Crystal record: SnHg3S4 (P-43m)

SnHg3S4 was modelled from MgHg3S4 (P-43m) by replacing Mg by Sn.

Our DFT code relaxed the cell in HSE06, with our DFT code's soft PAW datasets, plane waves to 420 eV, Gaussian smearing of 0.02 eV. A copy was also relaxed with r2SCAN (our DFT code), the machine-learned potential PET-MAD-S 1.6 and TM (VASP).

Computing times, on virtual CPUs of a shared AMD EPYC server
Method | k-points | One run
HSE06 (our DFT code) | 5×5×5 | 49 s on 4 CPUs
r2SCAN (our DFT code) | 5×5×5 | 26 s on 1 CPU
TM (VASP) | 5×5×5 | not given
rSCAN (VASP) | 5×5×5 | not given
HSE12 (VASP) | 3×3×3 | not given
PET-MAD-S 1.6 | n/a | under 1 s on 1 CPU
One run is the wall time to compute the 8-atom cell from scratch, at fixed geometry with those k-points, plus any analysis of its bands, orbitals and charges, which differs between methods. Semilocal runs correct the energies, forces and stresses of HSE12 (VASP) for a coarse k-mesh, and a single run's time leaves them out.

Spin-orbit coupling is left out of the properties listed below, though the crystal holds Hg. The formation energy's elemental references include the S8 molecule. TM is Tao and Mo's meta-GGA, which comes from an expansion of the density matrix. TM typically makes a semiconductor's gap 1.0 eV too narrow.

Property | HSE06 | r2SCAN | PET-MAD-S 1.6 | TM
Band gap (eV) | 1.02 | 0.50 | n/a | 0.39
Formation energy (eV/atom) | −0.190 | −0.187 | −0.180 | −0.103
Volume per atom (Å³) | 27.81 | 27.82 | 28.02 | 27.60
Harmonic-mean electron mass (m_e) | n/a | 0.304 | n/a | 0.297
Harmonic-mean hole mass (m_e) | n/a | 0.92 | n/a | 0.93
Highest TO phonon at Γ (cm⁻¹) | 267 | 259 | 252 | n/a

In HSE06 the gap is indirect. The hybrid HSE12 in the program VASP disagrees on the harmonic-mean electron mass, giving 0.569 m_e.

At 0 K, HSE06 finds no imaginary vibration at the zone centre, though local-orbital LDA in the program SIESTA finds almost no stiffness against one strain.

The crystal is cubic, P-43m (No. 215), with a = 6.060 Å. Its sites are Sn 1a (0, 0, 0); S 4e (0.262, 0.262, 0.262); Hg 3c (0, 1/2, 1/2). Sn has 4 S at 2.75 Å; Hg has 4 S at 2.58 Å.